Relaxed structures: ScB2

In ScB2, every B atom was replaced by C or P. Each began in the structure of ScB2, and the atoms and the lattice relaxed within its symmetry.

ScC2 (P6/mmm), unstable to distortion according to a learned potential, relaxed in r2SCAN (our DFT code):
{"group": "P6/mmm", "cell": {"a": 2.766, "c": 3.784}, "sites": [["C", "2d", "1/3", "2/3", 0.5], ["Sc", "1a", 0, 0, 0]]}

ScC2 (P6/mmm), unstable to distortion according to a learned potential, relaxed in WC (GPAW):
{"group": "P6/mmm", "cell": {"a": 2.758, "c": 3.733}, "sites": [["C", "2d", "1/3", "2/3", 0.5], ["Sc", "1a", 0, 0, 0]]}

ScC2 (P6/mmm), unstable to distortion according to a learned potential, relaxed in r2SCAN+D3(BJ) (our DFT code):
{"group": "P6/mmm", "cell": {"a": 2.757, "c": 3.757}, "sites": [["C", "2d", "1/3", "2/3", 0.5], ["Sc", "1a", 0, 0, 0]]}

ScP2 (P6/mmm), unstable to distortion according to a learned potential, relaxed in WC (GPAW):
{"group": "P6/mmm", "cell": {"a": 4.05, "c": 3.434}, "sites": [["P", "2d", "1/3", "2/3", 0.5], ["Sc", "1a", 0, 0, 0]]}

ScP2 (P6/mmm), unstable to distortion according to a learned potential, relaxed in r2SCAN+D3(BJ) (our DFT code):
{"group": "P6/mmm", "cell": {"a": 4.022, "c": 3.477}, "sites": [["P", "2d", "1/3", "2/3", 0.5], ["Sc", "1a", 0, 0, 0]]}

ScC2 (P6/mmm), held on the lattice of ScB2, relaxed in WC (GPAW):
{"group": "P6/mmm", "cell": {"a": 3.126, "c": 3.489}, "sites": [["C", "2d", "1/3", "2/3", 0.5], ["Sc", "1a", 0, 0, 0]]}

ScC2 (P6/mmm), held on the lattice of ScB2, relaxed in r2SCAN+D3(BJ) (our DFT code):
{"group": "P6/mmm", "cell": {"a": 3.13, "c": 3.506}, "sites": [["C", "2d", "1/3", "2/3", 0.5], ["Sc", "1a", 0, 0, 0]]}
